Relaxed structures: BaCuSn3

In BaCuSn3, every Cu atom was replaced by Ni, Ag, Pt or Au. Each began in the structure of BaCuSn3, and the atoms and the lattice relaxed within its symmetry.

BaCuSn3 (I4mm), relaxed in AM05 (VASP):
{"group": "I4mm", "cell": {"a": 4.896, "c": 10.89}, "sites": [["Ba", "2a", 0, 0, 0.0005], ["Cu", "2a", 0, 0, 0.3489], ["Sn", "2a", 0, 0, 0.5869], ["Sn", "4b", 0, 0.5, 0.2507]]}

BaCuSn3 (I4mm), relaxed in r2SCAN+rVV10 (our DFT code):
{"group": "I4mm", "cell": {"a": 4.917, "c": 10.937}, "sites": [["Ba", "2a", 0, 0, 0.9989], ["Cu", "2a", 0, 0, 0.3497], ["Sn", "2a", 0, 0, 0.5885], ["Sn", "4b", 0, 0.5, 0.2503]]}

BaCuSn3 (I4mm), relaxed in TM (VASP):
{"group": "I4mm", "cell": {"a": 4.88, "c": 10.855}, "sites": [["Ba", "2a", 0, 0, 0.9995], ["Cu", "2a", 0, 0, 0.3493], ["Sn", "2a", 0, 0, 0.5877], ["Sn", "4b", 0, 0.5, 0.2506]]}

BaCuSn3 (I4mm), relaxed in HSE06 (our DFT code):
{"group": "I4mm", "cell": {"a": 4.942, "c": 11.08}, "sites": [["Ba", "2a", 0, 0, 0.9977], ["Cu", "2a", 0, 0, 0.3517], ["Sn", "2a", 0, 0, 0.59], ["Sn", "4b", 0, 0.5, 0.2492]]}

BaNiSn3 (I4mm), relaxed in AM05 (VASP):
{"group": "I4mm", "cell": {"a": 4.789, "c": 10.824}, "sites": [["Ba", "2a", 0, 0, 0.0048], ["Ni", "2a", 0, 0, 0.3447], ["Sn", "2a", 0, 0, 0.5766], ["Sn", "4b", 0, 0.5, 0.2558]]}

BaNiSn3 (I4mm), relaxed in r2SCAN+rVV10 (our DFT code):
{"group": "I4mm", "cell": {"a": 4.812, "c": 10.888}, "sites": [["Ba", "2a", 0, 0, 0.0037], ["Ni", "2a", 0, 0, 0.3456], ["Sn", "2a", 0, 0, 0.5781], ["Sn", "4b", 0, 0.5, 0.2552]]}

BaAgSn3 (I4mm), relaxed in AM05 (VASP):
{"group": "I4mm", "cell": {"a": 4.994, "c": 11.26}, "sites": [["Ag", "2a", 0, 0, 0.3553], ["Ba", "2a", 0, 0, 0.997], ["Sn", "2a", 0, 0, 0.5958], ["Sn", "4b", 0, 0.5, 0.2448]]}

BaAgSn3 (I4mm), relaxed in r2SCAN+rVV10 (our DFT code):
{"group": "I4mm", "cell": {"a": 5.018, "c": 11.312}, "sites": [["Ag", "2a", 0, 0, 0.3561], ["Ba", "2a", 0, 0, 0.9952], ["Sn", "2a", 0, 0, 0.5976], ["Sn", "4b", 0, 0.5, 0.2445]]}

BaAgSn3 (I4mm), relaxed in TM (VASP):
{"group": "I4mm", "cell": {"a": 4.971, "c": 11.294}, "sites": [["Ag", "2a", 0, 0, 0.357], ["Ba", "2a", 0, 0, 0.9957], ["Sn", "2a", 0, 0, 0.5968], ["Sn", "4b", 0, 0.5, 0.2441]]}

BaAgSn3 (I4mm), relaxed in HSE06 (our DFT code):
{"group": "I4mm", "cell": {"a": 5.037, "c": 11.444}, "sites": [["Ag", "2a", 0, 0, 0.3578], ["Ba", "2a", 0, 0, 0.9954], ["Sn", "2a", 0, 0, 0.5985], ["Sn", "4b", 0, 0.5, 0.2431]]}

BaPtSn3 (I4mm), relaxed in AM05 (VASP):
{"group": "I4mm", "cell": {"a": 4.885, "c": 11.062}, "sites": [["Ba", "2a", 0, 0, 0.0024], ["Pt", "2a", 0, 0, 0.3492], ["Sn", "2a", 0, 0, 0.5854], ["Sn", "4b", 0, 0.5, 0.2504]]}

BaPtSn3 (I4mm), relaxed in r2SCAN+rVV10 (our DFT code):
{"group": "I4mm", "cell": {"a": 4.908, "c": 11.09}, "sites": [["Ba", "2a", 0, 0, 0.0013], ["Pt", "2a", 0, 0, 0.3494], ["Sn", "2a", 0, 0, 0.5868], ["Sn", "4b", 0, 0.5, 0.2501]]}

BaAuSn3 (I4mm), relaxed in AM05 (VASP):
{"group": "I4mm", "cell": {"a": 5.009, "c": 11.075}, "sites": [["Au", "2a", 0, 0, 0.3526], ["Ba", "2a", 0, 0, 0.9983], ["Sn", "2a", 0, 0, 0.5956], ["Sn", "4b", 0, 0.5, 0.2456]]}

BaAgSn3 (I4mm), held on the lattice of BaCuSn3, relaxed in r2SCAN (our DFT code):
{"group": "I4mm", "cell": {"a": 4.944, "c": 11.014}, "sites": [["Ag", "2a", 0, 0, 0.3557], ["Ba", "2a", 0, 0, 0.9953], ["Sn", "2a", 0, 0, 0.5976], ["Sn", "4b", 0, 0.5, 0.2446]]}

BaAgSn3 (I4mm), held on the lattice of BaCuSn3, relaxed in PBEsol (our DFT code):
{"group": "I4mm", "cell": {"a": 4.892, "c": 10.855}, "sites": [["Ag", "2a", 0, 0, 0.3549], ["Ba", "2a", 0, 0, 0.9964], ["Sn", "2a", 0, 0, 0.5965], ["Sn", "4b", 0, 0.5, 0.245]]}

BaAgSn3 (I4mm), held on the lattice of BaCuSn3, relaxed in AM05 (VASP):
{"group": "I4mm", "cell": {"a": 4.897, "c": 10.889}, "sites": [["Ag", "2a", 0, 0, 0.3548], ["Ba", "2a", 0, 0, 0.9969], ["Sn", "2a", 0, 0, 0.5958], ["Sn", "4b", 0, 0.5, 0.2452]]}

BaAgSn3 (I4mm), held on the lattice of BaCuSn3, relaxed in r2SCAN+rVV10 (our DFT code):
{"group": "I4mm", "cell": {"a": 4.918, "c": 10.937}, "sites": [["Ag", "2a", 0, 0, 0.3556], ["Ba", "2a", 0, 0, 0.9953], ["Sn", "2a", 0, 0, 0.5974], ["Sn", "4b", 0, 0.5, 0.2447]]}

BaAgSn3 (I4mm), held on the lattice of BaCuSn3, relaxed in HSE06 (our DFT code):
{"group": "I4mm", "cell": {"a": 4.942, "c": 11.083}, "sites": [["Ag", "2a", 0, 0, 0.357], ["Ba", "2a", 0, 0, 0.9957], ["Sn", "2a", 0, 0, 0.5979], ["Sn", "4b", 0, 0.5, 0.2436]]}
